Computed properties of LaTi3 (P-6m2)

This crystal was modelled from LaSc3 (P-6m2) by replacing Sc by Ti.

How was it computed?
r2SCAN: meta-GGA DFT (our DFT code), gave the structure
HSE06: hybrid DFT (our DFT code), relaxed for itself

Computing times, on virtual CPUs of a shared AMD EPYC server
Method | k-points | One run
r2SCAN (our DFT code) | 14×14×4 | 40 s on 1 CPU
r2SCAN+SOC (our DFT code) | 14×14×4 | 63 s on 1 CPU
HSEsol (our DFT code) | 11×11×3 | 59 s on 2 CPUs
HSE06 (our DFT code) | 11×11×3 | 62 s on 2 CPUs
One run is the wall time to compute the 4-atom cell from scratch, at fixed geometry with those k-points, plus any analysis of its bands, orbitals and charges, which differs between methods.

The plasma energy is the unscreened one, from the bands' slopes on the Fermi surface, which was sampled on a fine grid of its own, and not on the k-mesh. It is not the plasmon's energy, which is shifted by transitions between bands. Among metals that have been measured, Drude fits to optical data mostly come within 10% of such values for simple and noble metals. They are up to about 40% lower for transition metals and their compounds, and lower still for strongly correlated ones. The mean over directions is a root mean square, and can be far from the value in any one direction: here the values in the basal plane and along c differ by a factor of up to 1.8. The product ρλ of resistivity and mean free path follows from the Fermi surface alone, which was sampled on a fine grid of its own, and not on the k-mesh. It assumes one mean free path λ for all electrons, and gives neither ρ nor λ by itself. The smaller it is, the less resistivity a thin film's or wire's surfaces add. As a guide to real films it is rough: among metals that have been measured, fits to resistivity against thickness match it for some, and are larger for most, at times tenfold. The mean over directions is a harmonic one, and can be far from the value in any one direction: here the values in the basal plane and along c differ by a factor of up to 2.6. HSE06 tends to make a metal's bands too wide and its moments too large, so a GGA is often nearer to measurement.

Where are the atoms?
The crystal is hexagonal (P-6m2). Its primitive cell in JSON:
{"lattice_angstrom": [[3.0643, 0.0, 0.0], [-1.5322, 2.6538, 0.0], [0.0, 0.0, 10.2082]], "species": ["Ti", "Ti", "Ti", "La"], "fractional": [[0.0, 0.0, 0.5], [0.3333, 0.6667, 0.2836], [0.3333, 0.6667, 0.7164], [0.0, 0.0, 0.0]]}

What does the calculation predict?
Property | r2SCAN | HSE06
Formation energy (eV/atom) | 0.268 | 0.321
Volume per atom (Å³) | 20.75 | 20.77
Drude plasma energy (mean over directions), in eV | 3.88 | n/a
Resistivity times mean free path, ρλ (mean over directions), in 10⁻¹⁶ Ω m² | 11.6 | n/a

It has no band gap in r2SCAN, and the states at the Fermi level are mainly Ti d. It has none in HSEsol or HSE06 either. VdW-DF2 in the program VASP disagrees on the volume per atom, giving 22.39 Å³.

What is known of its stability?
At 0 K, PBEsol in our DFT code finds an imaginary vibration in a supercell of 128 atoms, which may only come from too few k-points, though HSE06 finds no imaginary vibration at the zone centre. In r2SCAN it is unstable against its elements.